Tetragonal Sc3PdNi2 from first principles

The starting structure is a calculated one from the Alexandria database (agm002313789).

The DFT code relaxed the cell in r2SCAN, with the DFT code's soft PAW datasets, plane waves to 500 eV, Gaussian smearing of 0.1 eV. A copy was also relaxed with the hybrid HSE06.

Computing times, on virtual CPUs of a shared AMD EPYC server
Method | k-points | One run
r2SCAN | 12×12×4 | 30 s on 1 CPU
r2SCAN+rVV10 | 12×12×4 | 64 s on 1 CPU
HSE06 | 10×10×3 | 41 s on 4 CPUs
PBEsol+DMFT (w2dynamics) | 14×14×6 | not given
One run is the wall time to compute the 6-atom cell from scratch, at fixed geometry with those k-points, plus any analysis of its bands, orbitals and charges, which differs between methods. DMFT's k-points and times are for primitive cells, which can have fewer atoms, and one run covers its bands and all the iterations of its loop.

The properties listed below are for a state with no moment on Ni. The plasma energy is the unscreened one, from the bands' slopes on the Fermi surface, which was sampled on a fine grid of its own, and not on the k-mesh. It is not the plasmon's energy, which is shifted by transitions between bands. Among metals that have been measured, Drude fits to optical data mostly come within 10% of such values for simple and noble metals. They are up to about 40% lower for transition metals and their compounds, and lower still for strongly correlated ones. The mean over directions is a root mean square. The resistivity is only the part that phonons cause in a perfect, ordered crystal, by the Boltzmann equation with harmonic phonons and no thermal expansion. In tests, half of 74 compounds measured 1.1 to 2 times r2SCAN's value, or 1.2 to 2.1 times PBEsol's, in part from their defects. A quarter measured more, carbides often several times as much, and a few about a third less than was computed. The mean over directions is the inverse of the mean conductivity, and is near a polycrystal's value. HSE06 tends to make a metal's bands too wide and its moments too large, so a GGA is often nearer to measurement.

Method | Formation energy (eV/atom) | Volume per atom (Å³) | Resistivity from phonons at 300 K (mean over directions), in μΩ cm | Drude plasma energy (mean over directions), in eV
r2SCAN | −0.633 | 16.34 | 10.6 | 6.14
HSE06 | −0.685 | 16.45 | n/a | n/a

It has no band gap in r2SCAN, and the states at the Fermi level are mainly Sc d and Ni d. It has none in HSE06 either. Dynamical mean-field theory (PBEsol+DMFT in w2dynamics; U = 8.5 eV and J = 0.93 eV on Ni d; U = 5.1 eV and J = 0.7 eV on Pd d) describes the paramagnet at 600 K. Such results depend on U and J. The paramagnet is a Fermi liquid. It has a mass enhancement of 1.1 and no large unscreened d moment.

At 0 K, r2SCAN finds no imaginary vibration in a supercell of 192 atoms.

The crystal is tetragonal (P4/mmm). Its primitive cell in extended XYZ format, in Å:
6
Lattice="3.1845 0 0 0 3.1845 0 0 0 9.6689" pbc="T T T"
Sc 0 0 0
Sc 0 0 3.105
Sc 0 0 6.564
Ni 1.592 1.592 1.573
Ni 1.592 1.592 8.096
Pd 1.592 1.592 4.834